Relaxed structures: Mg2GeSiN4

In Mg2GeSiN4, one N atom in 16 (site 4 of 4) was replaced by C, O or S. All runs used one cell of 32 atoms, in which the atoms and the lattice relaxed.

Mg2GeSiN4 (P21), relaxed in PBEsol (VASP):
{"group": "P2_1", "cell": {"a": 5.39, "b": 5.073, "c": 6.55, "beta": 90.14}, "sites": [["Ge", "2a", 0.0727, 0.9994, 0.1294], ["Mg", "2a", 0.0899, 0.0098, 0.6182], ["Mg", "2a", 0.4205, 0.5111, 0.1278], ["N", "2a", 0.0562, 0.6344, 0.1093], ["N", "2a", 0.1152, 0.5977, 0.6435], ["N", "2a", 0.4077, 0.0943, 0.1549], ["N", "2a", 0.4488, 0.1585, 0.5929], ["Si", "2a", 0.4282, 0.5027, 0.6223]]}

C substituting for N (site 4 of 4) in Mg2GeSiN4 (P21), 1 in 16, spin-polarized, relaxed in PBEsol (VASP):
32
Lattice="-5.3834 5.1072 -0.0106 5.3881 5.1123 0.0151 -0.0132 5.1068 -6.575" pbc="T T T"
C 0.267 8.366 -5.862
N 0.293 13.475 -5.857
Ge 0.376 5.11 -5.74
Mg -3.12 7.74 -5.737
Mg 2.31 7.653 -5.681
Ge 0.375 10.259 -5.726
N -3.187 10.659 -5.567
N 2.195 10.734 -5.537
N -0.622 5.578 -4.226
N -0.639 10.766 -4.228
Si -2.306 10.228 -4.09
Si 3.07 10.232 -4.083
Mg -0.481 12.849 -4.065
Mg -0.47 7.647 -3.988
N -2.392 8.475 -3.889
N 2.965 8.482 -3.883
N -2.96 5.921 -2.679
N 2.394 5.923 -2.679
Mg 0.474 5.136 -2.495
Si -3.077 7.67 -2.484
Si 2.292 7.675 -2.482
Mg 0.482 10.269 -2.529
N 0.62 3.042 -2.367
N 0.618 8.185 -2.329
N -2.213 3.024 -1.044
N -2.218 8.151 -1.01
Ge -0.409 2.519 -0.885
Mg -2.249 5.146 -0.855
Mg 3.1 5.166 -0.832
Ge -0.394 7.687 -0.843
N -0.302 5.846 -0.723
N 5.071 5.77 -0.728

O substituting for N (site 4 of 4) in Mg2GeSiN4 (P21), 1 in 16, relaxed in PBEsol (VASP):
32
Lattice="-5.4067 5.098 0.0184 5.4188 5.1108 0.0121 0.01 5.0847 -6.5442" pbc="T T T"
O 0.348 8.294 -5.769
N 0.327 13.422 -5.806
Ge 0.403 5.068 -5.701
Mg -3.115 7.712 -5.697
Mg 2.299 7.681 -5.695
Ge 0.429 10.264 -5.637
N -3.197 10.666 -5.513
N 2.25 10.709 -5.516
N -0.606 5.575 -4.204
N -0.631 10.734 -4.17
Si 3.118 10.222 -4.053
Mg -0.484 7.67 -4.018
Si -2.313 10.22 -4.043
Mg -0.477 12.827 -4.014
N -2.403 8.467 -3.857
N 2.985 8.471 -3.876
N -2.964 5.911 -2.657
N 2.424 5.917 -2.656
Mg 0.494 5.141 -2.473
Si -3.081 7.658 -2.455
Si 2.315 7.668 -2.469
Mg 0.516 10.233 -2.492
N 0.635 3.042 -2.335
N 0.628 8.144 -2.329
N -2.214 3.035 -1.022
N -2.215 8.127 -0.983
Ge -0.415 2.489 -0.884
Mg 3.133 5.149 -0.834
Mg -2.259 5.155 -0.822
Ge -0.39 7.656 -0.83
N 5.11 5.744 -0.726
N -0.294 5.787 -0.682

S substituting for N (site 4 of 4) in Mg2GeSiN4 (P21), 1 in 16, spin-polarized, relaxed in PBEsol (VASP):
32
Lattice="-5.4494 5.1526 0.0066 5.463 5.1669 -0.0004 0.0111 5.1557 -6.6257" pbc="T T T"
S 0.278 8.334 -5.953
N 0.337 13.577 -5.865
Mg 2.552 7.664 -5.757
Mg -3.101 7.869 -5.752
Ge 0.415 5.135 -5.745
Ge 0.429 10.556 -5.728
N -3.191 10.739 -5.577
N 2.262 10.889 -5.576
N -0.627 5.591 -4.228
N -0.629 10.908 -4.247
Si -2.308 10.335 -4.088
Si 3.12 10.342 -4.111
Mg 4.993 7.867 -4.044
Mg -0.583 7.635 -3.881
N -2.388 8.584 -3.879
N 2.988 8.589 -3.931
N -2.99 6.006 -2.696
N 2.429 5.997 -2.708
Mg 0.513 5.219 -2.486
Si -3.085 7.774 -2.483
Si 2.319 7.76 -2.523
Mg 0.514 10.33 -2.549
N 0.732 3.184 -2.393
N 0.626 8.24 -2.365
Ge -0.609 2.331 -1.335
N -2.339 3.111 -1.039
N -2.179 8.213 -1.013
Mg -2.264 5.205 -0.853
Mg 3.137 5.178 -0.839
Ge -0.352 7.793 -0.841
N 5.144 5.728 -0.725
N -0.296 5.93 -0.709
